CsYCd8 (C2/m)

This crystal was built from CsYZn8 (C2/m; itself made from BaAl4 by substitution) by replacing Zn by Cd.

The geometry is from PBE (our DFT code, 420 eV cutoff) under symmetry constraints. Values from the machine-learned potential PET-OMat-S follow a separate relaxation.

Computing times, on virtual CPUs of a shared Intel Xeon (Granite Rapids) server
Method | k-points | One run
PBE (our DFT code) | 8×8×4 | 3.5 min on 2 CPUs
r2SCAN (our DFT code) | 8×8×4 | 2 min on 4 CPUs
PET-OMat-S | n/a | under 1 s on 1 CPU
One run is the wall time to compute the 10-atom cell from scratch, at fixed geometry with those k-points, plus any analysis of its bands, orbitals and charges, which differs between methods.

The density of states is a broadened average over interpolated bands, and can be 20% or more from the value at the Fermi level itself.

Monoclinic, C2/m (No. 12), with a = 14.374 Å, b = 4.971 Å, c = 9.481 Å, β = 103.0°
Cd 4i (0.2082, 0, 0.724), 4i (0.2026, 0, 0.370), 4i (0.3966, 0, 0.301), 4i (0.6015, 0, 0.359)
Y 2c (0, 0, 1/2)
Cs 2a (0, 0, 0)

Method | Formation energy (eV/atom) | Volume per atom (Å³) | Bulk modulus (GPa) | Density of states at E_F (states/eV per atom)
PBE | −0.083 | 33.00 | n/a | 0.48
PET-OMat-S | −0.096 | 33.96 | 17 | n/a

It has no band gap in PBE. Local-orbital PBEsol in the program SIESTA has no result, as its relaxation didn't settle in 14 steps.

At 0 K, PET-OMat-S finds no imaginary vibration in a supercell of 40 atoms.